TaNbW4 (P-1)

This crystal was built from TaW2 (Cmcm) by replacing 50% of the Ta by Nb in an ordered pattern.

How was it computed?
The geometry is from r2SCAN (500 eV cutoff) under symmetry constraints. Values from the hybrid HSE06 and the machine-learned potential PET-OMAD-S follow a separate relaxation.

Computing times, on virtual CPUs of a shared AMD EPYC server
Method | k-points | One run
r2SCAN | 7×7×5 | 2.1 min on 2 CPUs
r2SCAN+rVV10 | 7×7×5 | 1.7 min on 2 CPUs
HSE06 | 7×7×5 | 81 s on 12 CPUs
PET-OMAD-S | n/a | under 1 s on 1 CPU
One run is the wall time to compute the 12-atom cell from scratch, at fixed geometry with those k-points, plus any analysis of its bands, orbitals and charges, which differs between methods.

HSE06 tends to make a metal's bands too wide and its moments too large, so a GGA is often nearer to measurement. The density of states is a broadened average over interpolated bands, and can be 20% or more from the value at the Fermi level itself.

Where are the atoms?
The crystal is triclinic (P-1). Its primitive cell in POSCAR format:
TaNbW4
1.0
-3.2048 -0.0006 4.5281
-3.2048 -0.001 -4.5281
-1.6041 -6.8217 -0.0003
Ta Nb W
2 2 8
Direct
0.9171 0.1661 0.8337
0.0829 0.8339 0.1663
0.4161 0.6671 0.8335
0.5839 0.3329 0.1665
0.082 0.332 0.1731
0.5814 0.8315 0.1732
0.4186 0.1685 0.8268
0.918 0.668 0.8269
0.7517 0.0007 0.4946
0.2511 0.502 0.4945
0.7489 0.498 0.5055
0.2483 0.9993 0.5054

What does the calculation predict?
Property | r2SCAN | HSE06 | PET-OMAD-S
Formation energy (eV/atom) | −0.084 | −0.090 | −0.060
Volume per atom (Å³) | 16.50 | 16.40 | 16.27
Bulk modulus (GPa) | 273 | n/a | 247
Density of states within 0.4 eV of E_F (states/eV per atom) | 0.45 | 0.40 | n/a
Shear modulus (GPa) | 124 | n/a | 92
Debye temperature from elasticity (K) | 354 | n/a | 305

It has no band gap in r2SCAN. It has none in HSE06 either.

What is known of its stability?
At 0 K, PBEsol in a DFT program finds no imaginary vibration at the zone centre.